Relaxed structures: Sc2GaN3

Films of Sc2GaN3 with (010) faces were cut to different thicknesses. Each has the bulk's composition, and bare surfaces. The in-plane lattice was held at the bulk's, and all atoms relaxed.

The (010) surface of Sc2GaN3 (Immm), 4.5 Å film, relaxed in PBEsol (VASP):
12
Lattice="9.2214 0 0 0 3.1108 0 0 0 15.2295" pbc="T T F"
N 0 0 6.349
Sc 1.576 1.555 6.477
Sc 7.646 1.555 6.477
N 3.154 0 6.62
N 6.067 0 6.62
Ga 4.611 1.555 6.794
Ga 0 0 8.436
N 1.457 1.555 8.61
N 7.765 1.555 8.61
Sc 3.035 0 8.752
Sc 6.186 0 8.752
N 4.611 1.555 8.881

The (010) surface of Sc2GaN3 (Immm), 6.7 Å film, relaxed in PBEsol (VASP):
18
Lattice="9.2214 0 0 0 3.1108 0 0 0 17.4591" pbc="T T F"
N 0 0 6.519
N 3.134 0 6.516
N 6.088 0 6.516
Sc 1.558 1.555 6.539
Sc 7.664 1.555 6.539
Ga 4.611 1.555 6.63
Ga 0 0 8.73
Sc 3.09 0 8.73
Sc 6.132 0 8.73
N 1.515 1.555 8.73
N 4.611 1.555 8.73
N 7.706 1.555 8.73
Ga 4.611 1.555 10.829
N 0 0 10.941
N 3.134 0 10.943
N 6.088 0 10.943
Sc 1.558 1.555 10.92
Sc 7.664 1.555 10.92

The (010) surface of Sc2GaN3 (Immm), 8.9 Å film, relaxed in PBEsol (VASP):
24
Lattice="9.2214 0 0 0 3.1108 0 0 0 19.6886" pbc="T T F"
N 0 0 6.477
N 3.145 0 6.542
N 6.076 0 6.542
Sc 1.576 1.555 6.518
Sc 7.645 1.555 6.518
Ga 4.611 1.555 6.672
Ga 0 0 8.61
N 1.508 1.555 8.681
N 7.714 1.555 8.681
Sc 3.093 0 8.753
Sc 6.129 0 8.753
N 4.611 1.555 8.794
N 0 0 10.895
Sc 1.518 1.555 10.936
Sc 7.703 1.555 10.936
N 3.103 0 11.007
N 6.118 0 11.007
Ga 4.611 1.555 11.079
Ga 0 0 13.016
N 1.466 1.555 13.147
N 7.756 1.555 13.147
Sc 3.035 0 13.171
Sc 6.187 0 13.171
N 4.611 1.555 13.211
